Cubic Sr2NiAsO6 from first principles

The starting structure is that of Sr2MnSbO6 (I4mm), with Mn replaced by Ni, and Sb replaced by As.

VASP relaxed the atoms and the lattice in PBE+U, with PBE PAW potentials (O, Ni_pv, As, Sr_sv), a 520 eV cutoff, Gaussian smearing of 0.05 eV, U = 6.2 eV on Ni d and 4×4×3 k-points along the computed cell's own vectors. r2SCAN was run once at that geometry, with no U, from the same starting spins. The spins are collinear and spin–orbit coupling is left out, so no moment has an orbital part. An atom's moment is the part within a sphere round it, so the atoms' moments needn't add up to the cell's. In a test, such moments on V to Ni lay typically 0.2 to 0.4 μB from measured ordered moments. In a test, a search of spin orders like the one below ended with antiparallel spins for three in four known antiferromagnets, and with parallel ones for seven in eight ferromagnets.

Computing times, on virtual CPUs of a shared server
Method | k-points | Work | Runs | Total CPU time
PBE+U (VASP) | 4×4×3 | 1 cell of 20 atoms, relaxed | 18 | 6.4 h
r2SCAN (VASP) | 4×4×3 | 1 cell of 20 atoms, fixed geometry | 1 | 40 min
A total includes any relaxation, mostly from another method's geometry, and further runs for band edges, spin states, other properties or references, whose cells and meshes can differ.

In a metal, r2SCAN tends to overstate moments. The PBE+U formation energy is against the pure elements, each relaxed by the same method but with no U on Ni. It includes the fitted corrections of Wang et al. (2021) that the Materials Project uses: −0.687 eV for each O and −2.541 eV for each Ni. In a test on known compounds, such values lay typically 0.05 eV per atom from measured enthalpies, and over 0.18 in one case of ten. It doesn't show whether the crystal is stable against other compounds.

Net spin moment of the 20-atom cell: PBE+U gives 0.00 μB, r2SCAN gives 0.00 μB
Formation energy: PBE+U gives −2.231 eV/atom
Volume: PBE+U gives 12.03 Å³ per atom

In PBE+U the state given has antiparallel spins that cancel, and no gap or one of under 0.1 eV. Its spins started with sizes of 3 μB on Ni. The cell was doubled to hold this order. The crystal was first relaxed from a start with parallel spins, and two other patterns of signs were then tried at that geometry. The lower lay 4 meV per atom of Ni below the first state, so it was relaxed in its turn and is the one given. The first had parallel spins, with a net moment of 5.72 μB for this cell. So small a difference leaves the true order open. The relaxation kept the symmetry of the atoms and their starting spins. Any distortions of under 0.02 Å were then averaged out. The crystal started in the space group I4mm and ended in Fm-3m. That change may belong to this one state at 0 K, and need not be seen in a sample.

The crystal is cubic (Fm-3m). Its 20-atom cell in fractional coordinates:
a, b, c = 5.541, 5.541, 7.836 Å; α, β, γ = 90°, 90°, 90°
O 0.5051 0.5051 0
O 0.9781 0.5051 0
O 0.2416 0.2416 0.7365
O 0.5051 0.9781 0
O 0.9781 0.9781 0
O 0.7416 0.7416 0.7635
O 0.0051 0.0051 0.5
O 0.4781 0.0051 0.5
O 0.7416 0.7416 0.2365
O 0.0051 0.4781 0.5
O 0.4781 0.4781 0.5
O 0.2416 0.2416 0.2635
Ni 0.2416 0.2416 0
Ni 0.7416 0.7416 0.5
As 0.7416 0.7416 0
As 0.2416 0.2416 0.5
Sr 0.7416 0.2416 0.75
Sr 0.2416 0.7416 0.75
Sr 0.2416 0.7416 0.25
Sr 0.7416 0.2416 0.25

Spin moments in μB, in the same order of atoms:
PBE+U: 0.06 0.06 0.00 0.06 0.06 0.00 −0.06 −0.06 0.00 −0.06 −0.06 0.00 1.79 −1.79 0.01 −0.01 0.00 0.00 0.00 0.00
r2SCAN: 0.14 0.14 0.02 0.14 0.14 −0.02 −0.14 −0.14 −0.02 −0.14 −0.14 0.02 1.81 −1.81 0.01 −0.01 0.00 0.00 0.00 0.00